Relaxed structures: Cd3Zn2Se4Te

In Cd3Zn2Se4Te, every Zn atom was replaced by Be, Mg, Hg or Pb. Each began in the structure of Cd3Zn2Se4Te, and the atoms and the lattice relaxed within its symmetry.

Cd3Zn2Se4Te (R3m), relaxed in PBEsol (our DFT code):
{"group": "R3m", "cell": {"a": 4.216, "c": 52.381}, "sites": [["Cd", "3a", 0, 0, 0.199], ["Cd", "3a", 0, 0, 0.3961], ["Cd", "3a", 0, 0, 0.7978], ["Se", "3a", 0, 0, 0.1493], ["Se", "3a", 0, 0, 0.3459], ["Se", "3a", 0, 0, 0.7478], ["Se", "3a", 0, 0, 0.9526], ["Te", "3a", 0, 0, 0.5561], ["Zn", "3a", 0, 0, 0.6061], ["Zn", "3a", 0, 0, 0.9993]]}

Cd3Zn2Se4Te (R3m), relaxed in BEEF-vdW (VASP):
{"group": "R3m", "cell": {"a": 4.335, "c": 53.783}, "sites": [["Cd", "3a", 0, 0, 0.2022], ["Cd", "3a", 0, 0, 0.6038], ["Cd", "3a", 0, 0, 0.8008], ["Se", "3a", 0, 0, 0.0474], ["Se", "3a", 0, 0, 0.2522], ["Se", "3a", 0, 0, 0.654], ["Se", "3a", 0, 0, 0.8506], ["Te", "3a", 0, 0, 0.4441], ["Zn", "3a", 0, 0, 0.0008], ["Zn", "3a", 0, 0, 0.3941]]}

Cd3Zn2Se4Te (R3m), relaxed in r2SCAN+rVV10 (our DFT code):
{"group": "R3m", "cell": {"a": 4.225, "c": 52.567}, "sites": [["Cd", "3a", 0, 0, 0.1991], ["Cd", "3a", 0, 0, 0.396], ["Cd", "3a", 0, 0, 0.7977], ["Se", "3a", 0, 0, 0.1494], ["Se", "3a", 0, 0, 0.3458], ["Se", "3a", 0, 0, 0.7478], ["Se", "3a", 0, 0, 0.9527], ["Te", "3a", 0, 0, 0.5562], ["Zn", "3a", 0, 0, 0.6061], ["Zn", "3a", 0, 0, 0.9992]]}

Cd3Zn2Se4Te (R3m), relaxed in HSE06 (our DFT code):
{"group": "R3m", "cell": {"a": 4.267, "c": 52.872}, "sites": [["Cd", "3a", 0, 0, 0.1991], ["Cd", "3a", 0, 0, 0.3964], ["Cd", "3a", 0, 0, 0.7979], ["Se", "3a", 0, 0, 0.1493], ["Se", "3a", 0, 0, 0.3462], ["Se", "3a", 0, 0, 0.7478], ["Se", "3a", 0, 0, 0.9526], ["Te", "3a", 0, 0, 0.5557], ["Zn", "3a", 0, 0, 0.6058], ["Zn", "3a", 0, 0, 0.9993]]}

Cd3Zn2Se4Te (R3m), relaxed in HISS+SOC (our DFT code):
{"group": "R3m", "cell": {"a": 4.239, "c": 52.58}, "sites": [["Cd", "3a", 0, 0, 0.2021], ["Cd", "3a", 0, 0, 0.6036], ["Cd", "3a", 0, 0, 0.801], ["Se", "3a", 0, 0, 0.0474], ["Se", "3a", 0, 0, 0.2522], ["Se", "3a", 0, 0, 0.6538], ["Se", "3a", 0, 0, 0.8507], ["Te", "3a", 0, 0, 0.4443], ["Zn", "3a", 0, 0, 0.0007], ["Zn", "3a", 0, 0, 0.3942]]}

Cd3Zn2Se4Te (R3m), relaxed in optB88-vdW (CP2K):
{"group": "R3m", "cell": {"a": 4.31, "c": 53.52}, "sites": [["Cd", "3a", 0, 0, 0.199], ["Cd", "3a", 0, 0, 0.3961], ["Cd", "3a", 0, 0, 0.7977], ["Se", "3a", 0, 0, 0.1493], ["Se", "3a", 0, 0, 0.3459], ["Se", "3a", 0, 0, 0.7477], ["Se", "3a", 0, 0, 0.9526], ["Te", "3a", 0, 0, 0.5562], ["Zn", "3a", 0, 0, 0.6064], ["Zn", "3a", 0, 0, 0.9992]]}

Cd3Be2Se4Te (R3m), relaxed in BEEF-vdW (VASP):
{"group": "R3m", "cell": {"a": 4.152, "c": 52.764}, "sites": [["Be", "3a", 0, 0, 0.6081], ["Be", "3a", 0, 0, 0.9956], ["Cd", "3a", 0, 0, 0.2022], ["Cd", "3a", 0, 0, 0.3917], ["Cd", "3a", 0, 0, 0.7972], ["Se", "3a", 0, 0, 0.152], ["Se", "3a", 0, 0, 0.341], ["Se", "3a", 0, 0, 0.7467], ["Se", "3a", 0, 0, 0.9534], ["Te", "3a", 0, 0, 0.5621]]}

Cd3Be2Se4Te (R3m), relaxed in r2SCAN+rVV10 (our DFT code):
{"group": "R3m", "cell": {"a": 4.073, "c": 51.862}, "sites": [["Be", "3a", 0, 0, 0.004], ["Be", "3a", 0, 0, 0.392], ["Cd", "3a", 0, 0, 0.203], ["Cd", "3a", 0, 0, 0.6079], ["Cd", "3a", 0, 0, 0.7985], ["Se", "3a", 0, 0, 0.0465], ["Se", "3a", 0, 0, 0.2531], ["Se", "3a", 0, 0, 0.6584], ["Se", "3a", 0, 0, 0.8482], ["Te", "3a", 0, 0, 0.4384]]}

Cd3Be2Se4Te (R3m), relaxed in HISS+SOC (our DFT code):
{"group": "R3m", "cell": {"a": 4.084, "c": 51.654}, "sites": [["Be", "3a", 0, 0, 0.004], ["Be", "3a", 0, 0, 0.3921], ["Cd", "3a", 0, 0, 0.2028], ["Cd", "3a", 0, 0, 0.6077], ["Cd", "3a", 0, 0, 0.7983], ["Se", "3a", 0, 0, 0.0466], ["Se", "3a", 0, 0, 0.2531], ["Se", "3a", 0, 0, 0.6583], ["Se", "3a", 0, 0, 0.8484], ["Te", "3a", 0, 0, 0.4387]]}

Cd3Mg2Se4Te (R3m), relaxed in PBEsol (our DFT code):
{"group": "R3m", "cell": {"a": 4.325, "c": 52.903}, "sites": [["Cd", "3a", 0, 0, 0.2018], ["Cd", "3a", 0, 0, 0.6013], ["Cd", "3a", 0, 0, 0.8028], ["Mg", "3a", 0, 0, 0.3951], ["Mg", "3a", 0, 0, 0.9987], ["Se", "3a", 0, 0, 0.0474], ["Se", "3a", 0, 0, 0.2517], ["Se", "3a", 0, 0, 0.6512], ["Se", "3a", 0, 0, 0.8523], ["Te", "3a", 0, 0, 0.4478]]}

Cd3Mg2Se4Te (R3m), relaxed in BEEF-vdW (VASP):
{"group": "R3m", "cell": {"a": 4.415, "c": 54.215}, "sites": [["Cd", "3a", 0, 0, 0.2018], ["Cd", "3a", 0, 0, 0.6021], ["Cd", "3a", 0, 0, 0.8021], ["Mg", "3a", 0, 0, 0.3946], ["Mg", "3a", 0, 0, 0.9992], ["Se", "3a", 0, 0, 0.0474], ["Se", "3a", 0, 0, 0.2519], ["Se", "3a", 0, 0, 0.6522], ["Se", "3a", 0, 0, 0.8519], ["Te", "3a", 0, 0, 0.4468]]}

Cd3Mg2Se4Te (R3m), relaxed in r2SCAN+rVV10 (our DFT code):
{"group": "R3m", "cell": {"a": 4.328, "c": 53.086}, "sites": [["Cd", "3a", 0, 0, 0.1973], ["Cd", "3a", 0, 0, 0.3985], ["Cd", "3a", 0, 0, 0.7982], ["Mg", "3a", 0, 0, 0.0012], ["Mg", "3a", 0, 0, 0.6051], ["Se", "3a", 0, 0, 0.1477], ["Se", "3a", 0, 0, 0.3485], ["Se", "3a", 0, 0, 0.7483], ["Se", "3a", 0, 0, 0.9527], ["Te", "3a", 0, 0, 0.5527]]}

Cd3Mg2Se4Te (R3m), relaxed in HSE06 (our DFT code):
{"group": "R3m", "cell": {"a": 4.354, "c": 53.384}, "sites": [["Cd", "3a", 0, 0, 0.1975], ["Cd", "3a", 0, 0, 0.3984], ["Cd", "3a", 0, 0, 0.7982], ["Mg", "3a", 0, 0, 0.001], ["Mg", "3a", 0, 0, 0.605], ["Se", "3a", 0, 0, 0.1479], ["Se", "3a", 0, 0, 0.3484], ["Se", "3a", 0, 0, 0.7483], ["Se", "3a", 0, 0, 0.9526], ["Te", "3a", 0, 0, 0.5527]]}

Cd3Mg2Se4Te (R3m), relaxed in HISS+SOC (our DFT code):
{"group": "R3m", "cell": {"a": 4.334, "c": 53.133}, "sites": [["Cd", "3a", 0, 0, 0.1973], ["Cd", "3a", 0, 0, 0.3986], ["Cd", "3a", 0, 0, 0.7982], ["Mg", "3a", 0, 0, 0.0012], ["Mg", "3a", 0, 0, 0.6049], ["Se", "3a", 0, 0, 0.1477], ["Se", "3a", 0, 0, 0.3487], ["Se", "3a", 0, 0, 0.7483], ["Se", "3a", 0, 0, 0.9526], ["Te", "3a", 0, 0, 0.5524]]}

Cd3Hg2Se4Te (R3m), relaxed in PBEsol (our DFT code):
{"group": "R3m", "cell": {"a": 4.373, "c": 53.506}, "sites": [["Cd", "3a", 0, 0, 0.1962], ["Cd", "3a", 0, 0, 0.4005], ["Cd", "3a", 0, 0, 0.7984], ["Hg", "3a", 0, 0, 0.002], ["Hg", "3a", 0, 0, 0.6028], ["Se", "3a", 0, 0, 0.1472], ["Se", "3a", 0, 0, 0.3512], ["Se", "3a", 0, 0, 0.7491], ["Se", "3a", 0, 0, 0.9524], ["Te", "3a", 0, 0, 0.5503]]}

Cd3Hg2Se4Te (R3m), relaxed in BEEF-vdW (VASP):
{"group": "R3m", "cell": {"a": 4.511, "c": 55.146}, "sites": [["Cd", "3a", 0, 0, 0.1961], ["Cd", "3a", 0, 0, 0.4007], ["Cd", "3a", 0, 0, 0.7984], ["Hg", "3a", 0, 0, 0.0021], ["Hg", "3a", 0, 0, 0.6025], ["Se", "3a", 0, 0, 0.1471], ["Se", "3a", 0, 0, 0.3516], ["Se", "3a", 0, 0, 0.7493], ["Se", "3a", 0, 0, 0.9523], ["Te", "3a", 0, 0, 0.5498]]}

Cd3Hg2Se4Te (R3m), relaxed in r2SCAN+rVV10 (our DFT code):
{"group": "R3m", "cell": {"a": 4.387, "c": 53.638}, "sites": [["Cd", "3a", 0, 0, 0.1962], ["Cd", "3a", 0, 0, 0.4005], ["Cd", "3a", 0, 0, 0.7984], ["Hg", "3a", 0, 0, 0.002], ["Hg", "3a", 0, 0, 0.6028], ["Se", "3a", 0, 0, 0.1471], ["Se", "3a", 0, 0, 0.3512], ["Se", "3a", 0, 0, 0.7491], ["Se", "3a", 0, 0, 0.9524], ["Te", "3a", 0, 0, 0.5503]]}

Cd3Hg2Se4Te (R3m), relaxed in HSE06 (our DFT code):
{"group": "R3m", "cell": {"a": 4.414, "c": 53.977}, "sites": [["Cd", "3a", 0, 0, 0.1966], ["Cd", "3a", 0, 0, 0.4004], ["Cd", "3a", 0, 0, 0.7985], ["Hg", "3a", 0, 0, 0.0017], ["Hg", "3a", 0, 0, 0.6026], ["Se", "3a", 0, 0, 0.1474], ["Se", "3a", 0, 0, 0.351], ["Se", "3a", 0, 0, 0.7492], ["Se", "3a", 0, 0, 0.9522], ["Te", "3a", 0, 0, 0.5504]]}

Cd3Hg2Se4Te (R3m), relaxed in HISS+SOC (our DFT code):
{"group": "R3m", "cell": {"a": 4.377, "c": 53.577}, "sites": [["Cd", "3a", 0, 0, 0.1967], ["Cd", "3a", 0, 0, 0.4001], ["Cd", "3a", 0, 0, 0.7985], ["Hg", "3a", 0, 0, 0.0016], ["Hg", "3a", 0, 0, 0.6028], ["Se", "3a", 0, 0, 0.1475], ["Se", "3a", 0, 0, 0.3507], ["Se", "3a", 0, 0, 0.7491], ["Se", "3a", 0, 0, 0.9523], ["Te", "3a", 0, 0, 0.5507]]}

Cd3Pb2Se4Te (R3m), unstable to distortion according to a learned potential, relaxed in PBEsol (our DFT code):
{"group": "R3m", "cell": {"a": 4.409, "c": 58.954}, "sites": [["Cd", "3a", 0, 0, 0.2017], ["Cd", "3a", 0, 0, 0.5929], ["Cd", "3a", 0, 0, 0.8107], ["Pb", "3a", 0, 0, 0.4033], ["Pb", "3a", 0, 0, 0.9947], ["Se", "3a", 0, 0, 0.0465], ["Se", "3a", 0, 0, 0.2472], ["Se", "3a", 0, 0, 0.6384], ["Se", "3a", 0, 0, 0.8558], ["Te", "3a", 0, 0, 0.4589]]}

Cd3Pb2Se4Te (R3m), unstable to distortion according to a learned potential, relaxed in BEEF-vdW (VASP):
{"group": "R3m", "cell": {"a": 4.544, "c": 60.435}, "sites": [["Cd", "3a", 0, 0, 0.1898], ["Cd", "3a", 0, 0, 0.4068], ["Cd", "3a", 0, 0, 0.7984], ["Pb", "3a", 0, 0, 0.0054], ["Pb", "3a", 0, 0, 0.5971], ["Se", "3a", 0, 0, 0.1443], ["Se", "3a", 0, 0, 0.361], ["Se", "3a", 0, 0, 0.7526], ["Se", "3a", 0, 0, 0.9533], ["Te", "3a", 0, 0, 0.5413]]}

Cd3Pb2Se4Te (R3m), unstable to distortion according to a learned potential, relaxed in r2SCAN+rVV10 (our DFT code):
{"group": "R3m", "cell": {"a": 4.414, "c": 59.369}, "sites": [["Cd", "3a", 0, 0, 0.2018], ["Cd", "3a", 0, 0, 0.5928], ["Cd", "3a", 0, 0, 0.811], ["Pb", "3a", 0, 0, 0.4034], ["Pb", "3a", 0, 0, 0.9945], ["Se", "3a", 0, 0, 0.0465], ["Se", "3a", 0, 0, 0.2471], ["Se", "3a", 0, 0, 0.6381], ["Se", "3a", 0, 0, 0.8559], ["Te", "3a", 0, 0, 0.459]]}

Cd3Pb2Se4Te (R3m), unstable to distortion according to a learned potential, relaxed in HSE06 (our DFT code):
{"group": "R3m", "cell": {"a": 4.462, "c": 59.567}, "sites": [["Cd", "3a", 0, 0, 0.2017], ["Cd", "3a", 0, 0, 0.5929], ["Cd", "3a", 0, 0, 0.8106], ["Pb", "3a", 0, 0, 0.403], ["Pb", "3a", 0, 0, 0.9943], ["Se", "3a", 0, 0, 0.0467], ["Se", "3a", 0, 0, 0.2473], ["Se", "3a", 0, 0, 0.6386], ["Se", "3a", 0, 0, 0.8559], ["Te", "3a", 0, 0, 0.4591]]}

Cd3Pb2Se4Te (R3m), unstable to distortion according to a learned potential, relaxed in HISS+SOC (our DFT code):
{"group": "R3m", "cell": {"a": 4.424, "c": 59.495}, "sites": [["Cd", "3a", 0, 0, 0.1891], ["Cd", "3a", 0, 0, 0.4073], ["Cd", "3a", 0, 0, 0.7983], ["Pb", "3a", 0, 0, 0.0059], ["Pb", "3a", 0, 0, 0.5969], ["Se", "3a", 0, 0, 0.144], ["Se", "3a", 0, 0, 0.3617], ["Se", "3a", 0, 0, 0.7528], ["Se", "3a", 0, 0, 0.9533], ["Te", "3a", 0, 0, 0.5406]]}

Cd3Pb2Se4Te (R3m), unstable to distortion according to a learned potential, relaxed in optB88-vdW (CP2K):
{"group": "R3m", "cell": {"a": 4.505, "c": 60.449}, "sites": [["Cd", "3a", 0, 0, 0.2018], ["Cd", "3a", 0, 0, 0.5928], ["Cd", "3a", 0, 0, 0.8109], ["Pb", "3a", 0, 0, 0.4032], ["Pb", "3a", 0, 0, 0.9944], ["Se", "3a", 0, 0, 0.0464], ["Se", "3a", 0, 0, 0.2472], ["Se", "3a", 0, 0, 0.6382], ["Se", "3a", 0, 0, 0.856], ["Te", "3a", 0, 0, 0.4591]]}
